Magnetic moments of TbFeGe2O7 (C2/m)

The starting structure is Materials Project mp-744184.

Method
VASP relaxed the atoms and the lattice in PBE+U, with PBE PAW potentials (O, Fe_pv, Ge_d, Tb_3), a 520 eV cutoff, Gaussian smearing of 0.05 eV, U = 5.3 eV on Fe d and 4×4×4 k-points along the computed cell's own vectors. r2SCAN was run once at that geometry, with no U, from the same starting spins. The spins are collinear and spin–orbit coupling is left out, so no moment has an orbital part. An atom's moment is the part within a sphere round it, so the atoms' moments needn't add up to the cell's. In a test, such moments on V to Ni lay typically 0.2 to 0.4 μB from measured ordered moments. In a test, a search of spin orders like the one below ended with antiparallel spins for three in four known antiferromagnets, and with parallel ones for seven in eight ferromagnets.

Computing times, on virtual CPUs of a shared server
Method | k-points | Work | Runs | Total CPU time
PBE+U (VASP) | 4×4×4 | 1 cell of 22 atoms, relaxed | 5 | 2.6 h
r2SCAN (VASP) | 4×4×4 | 1 cell of 22 atoms, fixed geometry | 1 | 58 min
A total includes any relaxation, mostly from another method's geometry, and further runs for band edges, spin states, other properties or references, whose cells and meshes can differ.

The 4f electrons of Tb are frozen in the core, as in Tb³⁺, so no computed moment includes theirs. By Hund's rules the free ion has 9 μB, from spin and orbit together, and a crystal's field can lower that. The PBE+U formation energy is against the pure elements, each relaxed by the same method but with no U on Fe. It includes the fitted corrections of Wang et al. (2021) that the Materials Project uses: −0.687 eV for each O and −2.256 eV for each Fe. In a test on known compounds, such values lay typically 0.05 eV per atom from measured enthalpies, and over 0.18 in one case of ten. It doesn't show whether the crystal is stable against other compounds.

Structure
The crystal is monoclinic (C2/m). Its 22-atom cell in fractional coordinates:
a, b, c = 6.948, 6.948, 6.769 Å; α, β, γ = 111.11°, 111.11°, 77.09°
O 0.5668 0.2111 0.1717
O 0.7889 0.4332 0.8283
O 0.4332 0.7889 0.8283
O 0.2111 0.5668 0.1717
O 0.6322 0.6322 0.5352
O 0.3678 0.3678 0.4648
O 0.6832 0.6832 0.1846
O 0.3168 0.3168 0.8154
O 0.8691 0.8691 0.9671
O 0.1309 0.1309 0.0329
O 0.7242 0.0531 0.5965
O 0.9469 0.2758 0.4035
O 0.2758 0.9469 0.4035
O 0.0531 0.7242 0.5965
Fe 0.6959 0.3041 0.5
Fe 0.3041 0.6959 0.5
Ge 0.7802 0.7802 0.4832
Ge 0.2198 0.2198 0.5168
Ge 0.3017 0.3017 0.0741
Ge 0.6983 0.6983 0.9259
Tb 0.7902 0.2098 0
Tb 0.2098 0.7902 0

Spin moments in μB, without the 4f electrons of Tb, in the same order of atoms:
PBE+U: 0.08 0.08 −0.08 −0.08 0.00 0.00 0.00 0.00 0.00 0.00 0.08 0.08 −0.08 −0.08 4.33 −4.33 0.00 0.00 0.00 0.00 0.01 −0.01
r2SCAN: 0.10 0.10 −0.10 −0.10 0.00 0.00 0.00 0.00 0.00 0.00 0.11 0.11 −0.11 −0.11 4.16 −4.16 0.00 0.00 0.00 0.00 0.01 −0.01

Results
Property | Method and value
Net spin moment of the 22-atom cell, without the 4f electrons of Tb | PBE+U gives 0.00 μB, r2SCAN gives 0.00 μB
Formation energy | PBE+U gives −2.481 eV/atom
Volume | PBE+U gives 12.85 Å³ per atom

In PBE+U the state given has antiparallel spins that cancel, and a gap at the computed k-points. Its spins started with sizes of 5 μB on Fe. The crystal was first relaxed from a start with parallel spins, and one other pattern of signs was then tried at that geometry. That lay 12 meV per atom of Fe below the first state, so it was relaxed in its turn and is the one given. The first had parallel spins, with a net moment of 10.00 μB for this cell. An order that wasn't tried may lie lower. The relaxation kept the symmetry of the atoms and their starting spins. Any distortions of under 0.02 Å were then averaged out.